Relaxed structures from a DFT study of β-Ga2O3 (C2/m) with Zr on 1.67% of the Ga sites (6.3×10²⁰ cm⁻³); periodic array of neutral dopants, site beside 6 O, at the undoped r2SCAN lattice

They can include metastable forms, forms that only their symmetry keeps from distorting, and reference structures, such as a clean host or a free molecule. Many lattices were held, and may come from another functional.

A doped cell (59 Ga, 90 O and 1 Zr atoms), relaxed in r2SCAN on the undoped crystal's lattice:
150
Lattice="7.5168 7.5993 -5.6385 7.5168 -7.5993 -5.6385 -10.8679 0 -5.6456" pbc="T T T"
Ga 4.861 -0.003 -15.253
O 1.584 0.002 -14.709
O 5.346 -0.007 -13.486
Ga 2.067 -3.04 -12.939
Ga 2.067 0 -12.939
Ga 2.06 3.036 -12.948
O 3.07 -1.52 -12.667
O 9.204 -0.006 -12.668
O 3.068 1.522 -12.66
Ga -1.139 -3.036 -12.331
Ga 4.973 -1.52 -12.327
Ga -1.139 -0.004 -12.331
Ga 11.107 -0.002 -12.329
Ga 4.973 1.508 -12.337
Ga -1.132 3.023 -12.319
O 0.742 -3.039 -11.627
O 6.867 -1.52 -11.632
O 0.742 -0.001 -11.627
O 12.986 0 -11.606
O 6.873 1.506 -11.639
O 0.74 3.035 -11.627
O -1.314 -4.556 -10.932
O 4.81 -3.04 -10.935
O -1.313 -1.52 -10.931
O 10.937 -1.52 -10.936
O 4.81 0 -10.935
O -1.314 1.517 -10.932
O 10.937 1.52 -10.93
O 4.822 3.045 -10.926
O -1.333 4.565 -10.935
Ga 6.713 2.957 -10.253
Ga 0.571 -4.557 -10.233
Ga 6.7 -3.018 -10.237
Ga 0.571 -1.52 -10.24
Ga 12.81 -1.52 -10.206
Ga 6.7 -0.021 -10.237
Ga 0.571 1.517 -10.233
Ga 12.814 1.524 -10.216
Ga 0.551 4.554 -10.236
O -3.658 -6.084 -9.906
O 2.478 -4.557 -9.9
O -3.639 -3.039 -9.897
O 8.608 -3.036 -9.906
O 2.477 -1.52 -9.897
O -3.639 -0.001 -9.897
O 8.608 -0.004 -9.906
O 2.478 1.517 -9.9
O -3.658 3.044 -9.906
O 8.617 3.049 -9.892
O 2.457 4.538 -9.907
O -3.654 6.079 -9.939
Ga 3.481 -6.073 -9.618
Ga -2.648 -4.568 -9.63
Ga 3.482 -3.038 -9.622
Ga -2.635 -1.52 -9.617
Ga 9.613 -1.52 -9.614
Ga 3.482 -0.002 -9.622
Ga -2.648 1.529 -9.63
Ga 9.61 1.511 -9.614
Ga 3.481 3.033 -9.618
Ga -2.656 4.562 -9.614
Ga 3.391 6.079 -9.612
O 0.188 -6.075 -9.079
O -5.937 -4.55 -9.083
O 6.338 -4.529 -9.074
O 0.198 -3.037 -9.079
O -5.933 -1.52 -9.09
O 6.326 -1.52 -9.073
O 0.198 -0.003 -9.079
O -5.937 1.51 -9.083
O 6.338 1.489 -9.074
O 0.188 3.036 -9.079
O -5.933 4.558 -9.071
O 0.205 6.079 -9.081
O 6.334 4.448 -9
O -2.179 -4.573 -7.853
O -2.179 1.533 -7.853
O 3.978 6.079 -7.866
O 3.961 -6.085 -7.847
O 10.097 -4.555 -7.844
O 3.957 -3.041 -7.849
O -2.177 -1.52 -7.83
O 10.096 -1.52 -7.844
O 3.957 0.001 -7.849
O 10.097 1.515 -7.844
O 3.961 3.045 -7.847
O -2.171 4.566 -7.848
O 10.104 4.552 -7.818
Ga 0.69 -6.085 -7.315
Ga 6.817 -4.543 -7.302
Ga 0.702 -3.05 -7.323
Ga -5.457 -1.52 -7.315
Ga 6.821 -1.52 -7.306
Ga 0.702 0.01 -7.323
Ga -5.457 1.524 -7.31
Ga 6.817 1.503 -7.302
Ga 0.69 3.045 -7.315
Ga 0.676 6.079 -7.307
Ga 6.829 4.518 -7.207
O 7.806 6.079 -7.101
O 7.833 -6.051 -7.001
O 1.69 -4.567 -7.015
O -4.459 -3.042 -7.026
O 7.823 -3.033 -7.015
O 1.677 -1.52 -6.992
O -4.459 0.003 -7.026
O 7.823 -0.006 -7.015
O 1.69 1.527 -7.015
O -4.449 3.038 -7.021
O 7.833 3.011 -7.001
O 1.687 4.566 -7.03
Ga 3.604 -4.565 -6.694
Ga -2.563 -3.064 -6.719
Ga -8.658 -1.52 -6.682
Ga 3.603 -1.52 -6.698
Ga -2.563 0.024 -6.719
Ga -8.649 1.537 -6.681
Ga 3.604 1.525 -6.694
Ga -2.544 3.052 -6.698
Ga 3.59 4.562 -6.69
O 5.49 -4.564 -5.992
O -0.646 -3.072 -6.013
O -6.776 -1.52 -5.991
O 5.492 -1.52 -5.995
O -0.646 0.032 -6.013
O -6.777 1.525 -5.989
O 5.49 1.525 -5.992
O -0.644 3.054 -6
O 5.469 4.56 -5.968
O 3.448 -3.048 -5.306
O -2.775 -1.52 -5.288
O -8.85 -0.006 -5.297
O 3.448 0.008 -5.306
O -2.695 1.514 -5.288
O 3.42 3.04 -5.291
Ga 5.332 -3.038 -4.603
Ga -6.965 0.005 -4.598
Ga 5.332 -0.002 -4.603
Ga -0.804 1.603 -4.615
Ga 5.297 3.036 -4.578
Zr -0.805 -1.52 -4.485
O -5.06 0.022 -4.268
O 1.1 1.51 -4.253
O 1.215 -1.52 -4.237
Ga 2.187 -3.082 -3.957
Ga 2.187 0.042 -3.957
Ga 2.093 3.048 -3.976
O -1.183 0.112 -3.361
O 2.587 0.008 -2.18
Ga -0.687 0.042 -1.569
